Relaxed structures: In7N3P3As

The amount of Si in In7N3P3As was varied, by putting it in place of one In atom (site 1 of 7) in cells of 28 and 14 atoms. In each cell the atoms and the lattice relaxed.

In7N3P3As (Cm), relaxed in PBEsol:
{"group": "Cm", "cell": {"a": 12.935, "b": 3.892, "c": 11.671, "beta": 94.98}, "sites": [["As", "2a", 0.0374, 0.5, 0.8842], ["In", "2a", 0.0817, 0.5, 0.3141], ["In", "2a", 0.1285, 0, 0.5586], ["In", "2a", 0.2365, 0.5, 0.8703], ["In", "2a", 0.2918, 0, 0.1266], ["In", "2a", 0.339, 0.5, 0.4487], ["In", "2a", 0.4408, 0, 0.679], ["In", "2a", 0.483, 0.5, 0.0093], ["N", "2a", 0.1724, 0.5, 0.4789], ["N", "2a", 0.3209, 0.5, 0.0388], ["N", "2a", 0.4644, 0.5, 0.5904], ["P", "2a", 0.1093, 0, 0.1856], ["P", "2a", 0.2573, 0, 0.7378], ["P", "2a", 0.387, 0, 0.3277]]}

In7N3P3As (Cm), relaxed in r2SCAN+SOC:
{"group": "Cm", "cell": {"a": 12.983, "b": 3.912, "c": 11.695, "beta": 94.93}, "sites": [["As", "2a", 0.0373, 0.5, 0.8846], ["In", "2a", 0.0816, 0.5, 0.3138], ["In", "2a", 0.1287, 0, 0.5585], ["In", "2a", 0.236, 0.5, 0.87], ["In", "2a", 0.2917, 0, 0.1267], ["In", "2a", 0.3391, 0.5, 0.4491], ["In", "2a", 0.4412, 0, 0.6793], ["In", "2a", 0.4829, 0.5, 0.0089], ["N", "2a", 0.1722, 0.5, 0.4785], ["N", "2a", 0.321, 0.5, 0.0384], ["N", "2a", 0.4646, 0.5, 0.5907], ["P", "2a", 0.1092, 0, 0.1855], ["P", "2a", 0.2576, 0, 0.7377], ["P", "2a", 0.3869, 0, 0.3281]]}

Si substituting for In (site 1 of 7) in In7N3P3As (Cm), 7.14% Si, relaxed in r2SCAN:
28
Lattice="6.4031 1.9556 0.0318 0.0019 7.8164 0.0014 -1.1072 3.91 11.6111" pbc="T T T"
Si 6.131 5.87 0.125
In 6.221 1.956 0.164
N 4.403 5.871 0.417
N 4.093 1.956 0.463
In 3.646 3.892 1.432
In 3.736 7.837 1.486
P 1.105 3.925 1.92
P 1.294 7.795 2.161
In 0.689 1.982 3.551
In 0.718 5.828 3.6
P 4.549 3.926 3.812
P 4.61 7.806 3.878
In 3.833 9.783 5.231
In 3.844 5.856 5.287
N 1.658 5.837 5.547
N 1.641 9.796 5.502
In 0.994 7.829 6.422
In 1.003 3.896 6.48
N 5.259 9.793 6.918
N 5.269 5.849 6.984
In 4.88 7.843 7.936
In 4.86 11.707 7.986
P 2.431 7.806 8.558
P 2.388 3.913 8.656
In 2.01 5.901 10.147
In 2.106 9.726 10.134
As -0.606 6.018 10.407
As -0.533 9.625 10.429

Si substituting for In (site 1 of 7) in In7N3P3As (Cm), 7.14% Si, relaxed in PBEsol:
28
Lattice="6.3763 1.9471 0.0303 0.0025 7.7803 0.0018 -1.105 3.8924 11.576" pbc="T T T"
Si 6.105 5.844 0.127
In 6.197 1.947 0.165
N 4.371 5.843 0.423
N 4.074 1.947 0.465
In 3.631 3.878 1.426
In 3.722 7.798 1.479
P 1.105 3.91 1.917
P 1.292 7.758 2.157
In 0.688 1.975 3.539
In 0.717 5.8 3.593
P 4.532 3.911 3.797
P 4.59 7.769 3.862
In 3.816 9.739 5.209
In 3.827 5.83 5.269
N 1.652 5.81 5.536
N 1.635 9.752 5.488
In 0.987 7.794 6.399
In 0.997 3.878 6.461
N 5.233 9.749 6.893
N 5.244 5.823 6.961
In 4.854 7.808 7.907
In 4.834 11.654 7.961
P 2.414 7.769 8.529
P 2.373 3.896 8.629
In 2.004 5.876 10.118
In 2.101 9.68 10.105
As -0.605 5.989 10.369
As -0.529 9.582 10.392

Si substituting for In (site 1 of 7) in In7N3P3As (Cm), 7.14% Si, relaxed in r2SCAN+SOC:
28
Lattice="6.4016 1.955 0.0318 0.0018 7.8144 0.0013 -1.1069 3.9089 11.6071" pbc="T T T"
Si 6.129 5.869 0.125
In 6.219 1.956 0.164
N 4.402 5.869 0.416
N 4.092 1.955 0.463
In 3.645 3.891 1.431
In 3.735 7.835 1.486
P 1.105 3.924 1.92
P 1.294 7.793 2.16
In 0.688 1.981 3.55
In 0.718 5.827 3.599
P 4.548 3.925 3.811
P 4.609 7.804 3.877
In 3.832 9.78 5.23
In 3.843 5.855 5.285
N 1.658 5.835 5.545
N 1.64 9.794 5.5
In 0.994 7.827 6.42
In 1.003 3.895 6.478
N 5.258 9.79 6.916
N 5.268 5.848 6.982
In 4.879 7.841 7.934
In 4.859 11.704 7.984
P 2.431 7.804 8.555
P 2.388 3.912 8.652
In 2.01 5.899 10.143
In 2.105 9.724 10.13
As -0.605 6.016 10.403
As -0.533 9.623 10.425

Si substituting for In (site 1 of 7) in In7N3P3As (Cm), 7.14% Si, relaxed in HSE06:
28
Lattice="6.3913 1.9501 0.0288 0.0015 7.7953 0.0014 -1.1108 3.8995 11.6028" pbc="T T T"
Si 6.115 5.855 0.125
In 6.208 1.95 0.162
N 4.389 5.855 0.415
N 4.088 1.95 0.46
In 3.639 3.879 1.429
In 3.729 7.818 1.483
P 1.104 3.915 1.919
P 1.292 7.774 2.158
In 0.687 1.976 3.55
In 0.716 5.814 3.598
P 4.539 3.915 3.806
P 4.599 7.784 3.871
In 3.824 9.756 5.227
In 3.835 5.84 5.281
N 1.654 5.821 5.538
N 1.636 9.77 5.495
In 0.989 7.808 6.418
In 0.997 3.886 6.473
N 5.247 9.765 6.91
N 5.257 5.834 6.975
In 4.863 7.821 7.926
In 4.844 11.675 7.977
P 2.378 3.904 8.648
P 2.422 7.783 8.553
In 2.002 5.885 10.143
In 2.1 9.7 10.127
As -0.611 6.002 10.398
As -0.537 9.598 10.42

Si substituting for In (site 1 of 7) in In7N3P3As (Cm), 14.3% Si, relaxed in r2SCAN:
14
Lattice="0 -3.9035 0 -6.3086 1.9517 -0.0123 1.1263 0 -11.5688" pbc="T T T"
Si 0.896 0 -11.434
N -0.826 0 -11.158
In -1.468 -1.952 -10.183
P -4.015 -1.952 -9.669
In -4.51 0 -8.09
P -0.714 -1.952 -7.767
In -1.427 0 -6.339
N -3.606 0 -6.128
In -4.241 -1.952 -5.195
N -0.042 0 -4.624
In -0.428 -1.952 -3.626
P -2.89 -1.952 -2.992
In -3.183 0 -1.455
As -5.822 0 -1.08

Si substituting for In (site 1 of 7) in In7N3P3As (Cm), 14.3% Si, relaxed in PBEsol:
14
Lattice="0 -3.89 0 -6.282 1.945 -0.0128 1.1205 0 -11.5222" pbc="T T T"
Si 0.892 0 -11.388
N -0.837 0 -11.107
In -1.461 -1.945 -10.142
P -3.99 -1.945 -9.627
In -4.488 0 -8.061
P -0.71 -1.945 -7.735
In -1.421 0 -6.315
N -3.591 0 -6.101
In -4.225 -1.945 -5.178
N -0.044 0 -4.605
In -0.43 -1.945 -3.611
P -2.883 -1.945 -2.982
In -3.167 0 -1.448
As -5.795 0 -1.081

Si substituting for In (site 1 of 7) in In7N3P3As (Cm), 14.3% Si, relaxed in r2SCAN+SOC:
14
Lattice="0 -3.9023 0 -6.3073 1.9512 -0.0125 1.1257 0 -11.5661" pbc="T T T"
Si 0.895 0 -11.431
N -0.826 0 -11.155
In -1.469 -1.951 -10.181
P -4.014 -1.951 -9.666
In -4.509 0 -8.088
P -0.714 -1.951 -7.765
In -1.426 0 -6.338
N -3.605 0 -6.127
In -4.24 -1.951 -5.194
N -0.042 0 -4.624
In -0.429 -1.951 -3.625
P -2.889 -1.951 -2.991
In -3.183 0 -1.455
As -5.821 0 -1.08

Si substituting for In (site 1 of 7) in In7N3P3As (Cm), 14.3% Si, relaxed in HSE06:
14
Lattice="0 -3.8968 0 -6.2924 1.9484 -0.0126 1.1228 0 -11.5482" pbc="T T T"
Si 0.89 0 -11.411
N -0.831 0 -11.137
In -1.456 -1.948 -10.168
P -3.999 -1.948 -9.651
In -4.498 0 -8.077
P -0.714 -1.948 -7.753
In -1.423 0 -6.327
N -3.597 0 -6.12
In -4.231 -1.948 -5.187
N -0.041 0 -4.616
In -0.43 -1.948 -3.62
P -2.884 -1.948 -2.985
In -3.174 0 -1.449
As -5.81 0 -1.077
